Relaxed structures: WTi2

Biaxial strain was applied to WTi2 in the (001) plane. Positive strain is tensile. The atoms and the rest of the lattice relaxed, so that the only stress is the imposed one.

WTi2 (I4/mmm), relaxed in PBEsol (VASP):
{"group": "I4/mmm", "cell": {"a": 3.191, "c": 9.44}, "sites": [["Ti", "4e", 0, 0, 0.3453], ["W", "2a", 0, 0, 0]]}

WTi2 (I4/mmm), -1.5% biaxial strain in the (001) plane, relaxed in PBEsol (VASP):
{"group": "I4/mmm", "cell": {"a": 3.143, "c": 9.612}, "sites": [["Ti", "4e", 0, 0, 0.3452], ["W", "2a", 0, 0, 0]]}

WTi2 (I4/mmm), -0.75% biaxial strain in the (001) plane, relaxed in PBEsol (VASP):
{"group": "I4/mmm", "cell": {"a": 3.167, "c": 9.528}, "sites": [["Ti", "4e", 0, 0, 0.3453], ["W", "2a", 0, 0, 0]]}

WTi2 (I4/mmm), +0.75% biaxial strain in the (001) plane, relaxed in PBEsol (VASP):
{"group": "I4/mmm", "cell": {"a": 3.215, "c": 9.35}, "sites": [["Ti", "4e", 0, 0, 0.3453], ["W", "2a", 0, 0, 0]]}

WTi2 (I4/mmm), +1.5% biaxial strain in the (001) plane, relaxed in PBEsol (VASP):
{"group": "I4/mmm", "cell": {"a": 3.239, "c": 9.255}, "sites": [["Ti", "4e", 0, 0, 0.3451], ["W", "2a", 0, 0, 0]]}

WTi2 (I4/mmm), +1.5% biaxial strain in the (001) plane, other dimensions held, relaxed in PBEsol (VASP):
{"group": "I4/mmm", "cell": {"a": 3.239, "c": 9.44}, "sites": [["Ti", "4e", 0, 0, 0.3464], ["W", "2a", 0, 0, 0]]}
